Relaxed structures: NbWMo2S8

In NbWMo2S8, one Mo atom in 8 was replaced by Sc or In. All runs used one cell of 48 atoms, in which the atoms and the lattice relaxed.

NbWMo2S8 (P-6m2), relaxed in PBE+D3(BJ):
{"group": "P-6m2", "cell": {"a": 3.188, "c": 24.065}, "sites": [["Mo", "2g", 0, 0, 0.25], ["Nb", "1c", "1/3", "2/3", 0], ["S", "2g", 0, 0, 0.0668], ["S", "2g", 0, 0, 0.4351], ["S", "2h", "1/3", "2/3", 0.1855], ["S", "2h", "1/3", "2/3", 0.3144], ["W", "1d", "1/3", "2/3", 0.5]]}

NbWMo2S8 (P-6m2), relaxed in r2SCAN+D3(BJ):
{"group": "P-6m2", "cell": {"a": 3.209, "c": 24.572}, "sites": [["Mo", "2g", 0, 0, 0.2501], ["Nb", "1c", "1/3", "2/3", 0], ["S", "2g", 0, 0, 0.0649], ["S", "2g", 0, 0, 0.4371], ["S", "2h", "1/3", "2/3", 0.1874], ["S", "2h", "1/3", "2/3", 0.3127], ["W", "1d", "1/3", "2/3", 0.5]]}

Sc substituting for Mo in NbWMo2S8 (P-6m2), 1 in 8, relaxed in PBE+D3(BJ):
{"group": "P3m1", "cell": {"a": 6.427, "c": 23.939}, "sites": [["Mo", "1a", 0, 0, 0.75], ["Mo", "3d", 0, 0.5, 0.75], ["Mo", "3d", 0.0062, 0.5031, 0.2499], ["Nb", "1c", "2/3", "1/3", 0.0008], ["Nb", "3d", 0.167, 0.334, 0.0007], ["S", "1a", 0, 0, 0.0671], ["S", "1a", 0, 0, 0.4346], ["S", "1a", 0, 0, 0.5642], ["S", "1a", 0, 0, 0.934], ["S", "1c", "2/3", "1/3", 0.1864], ["S", "1c", "2/3", "1/3", 0.3134], ["S", "1c", "2/3", "1/3", 0.6856], ["S", "1c", "2/3", "1/3", 0.8145], ["S", "3d", 0.0002, 0.5001, 0.4345], ["S", "3d", 0.1667, 0.3333, 0.6856], ["S", "3d", 0.1667, 0.3334, 0.8145], ["S", "3d", 0.1724, 0.3447, 0.3156], ["S", "3d", 0.1726, 0.3452, 0.1844], ["S", "3d", 0.5, 0, 0.5642], ["S", "3d", 0.5001, 0.0003, 0.9339], ["S", "3d", 0.5002, 0.0004, 0.0675], ["Sc", "1a", 0, 0, 0.2499], ["W", "1c", "2/3", "1/3", 0.4993], ["W", "3d", 0.1667, 0.3333, 0.4994]]}

In substituting for Mo in NbWMo2S8 (P-6m2), 1 in 8, relaxed in PBE+D3(BJ):
{"group": "P3m1", "cell": {"a": 6.444, "c": 23.97}, "sites": [["In", "1a", 0, 0, 0.2501], ["Mo", "1a", 0, 0, 0.75], ["Mo", "3d", 0, 0.5, 0.75], ["Mo", "3d", 0.0053, 0.5026, 0.2494], ["Nb", "1c", "2/3", "1/3", 0.0004], ["Nb", "3d", 0.1671, 0.3342, 0.0004], ["S", "1a", 0, 0, 0.0667], ["S", "1a", 0, 0, 0.4352], ["S", "1a", 0, 0, 0.5646], ["S", "1a", 0, 0, 0.934], ["S", "1c", "2/3", "1/3", 0.1859], ["S", "1c", "2/3", "1/3", 0.3129], ["S", "1c", "2/3", "1/3", 0.6858], ["S", "1c", "2/3", "1/3", 0.8144], ["S", "3d", 0.0002, 0.5001, 0.5646], ["S", "3d", 0.1667, 0.3333, 0.6858], ["S", "3d", "1/6", 0.3333, 0.8144], ["S", "3d", 0.1768, 0.3535, 0.1826], ["S", "3d", 0.1775, 0.355, 0.3167], ["S", "3d", 0.5001, 0.0001, 0.9338], ["S", "3d", 0.5001, 0.0002, 0.4353], ["S", "3d", 0.5002, 0.0004, 0.0669], ["W", "1c", "2/3", "1/3", 0.5001], ["W", "3d", 0.1667, 0.3334, 0.4999]]}

In substituting for Mo in NbWMo2S8 (P-6m2), 1 in 8, relaxed in r2SCAN+D3(BJ):
{"group": "P3m1", "cell": {"a": 6.488, "c": 24.479}, "sites": [["In", "1a", 0, 0, 0.2502], ["Mo", "1a", 0, 0, 0.7498], ["Mo", "3d", 0, 0.5, 0.7498], ["Mo", "3d", 0.0068, 0.5034, 0.2499], ["Nb", "1c", "2/3", "1/3", 0.0001], ["Nb", "3d", 0.1705, 0.341, 0.0002], ["S", "1a", 0, 0, 0.0636], ["S", "1a", 0, 0, 0.4373], ["S", "1a", 0, 0, 0.5627], ["S", "1a", 0, 0, 0.9369], ["S", "1c", "2/3", "1/3", 0.1884], ["S", "1c", "2/3", "1/3", 0.3114], ["S", "1c", "2/3", "1/3", 0.6873], ["S", "1c", "2/3", "1/3", 0.8123], ["S", "3d", 0.0001, 0.5001, 0.5627], ["S", "3d", 0.1666, 0.3333, 0.8123], ["S", "3d", "1/6", 0.3333, 0.6873], ["S", "3d", 0.1763, 0.3526, 0.1852], ["S", "3d", 0.1766, 0.3532, 0.315], ["S", "3d", 0.5001, 0.0002, 0.4374], ["S", "3d", 0.5008, 0.0015, 0.9351], ["S", "3d", 0.5009, 0.0019, 0.0652], ["W", "1c", "2/3", "1/3", 0.5001], ["W", "3d", 0.1667, 0.3334, 0.5]]}
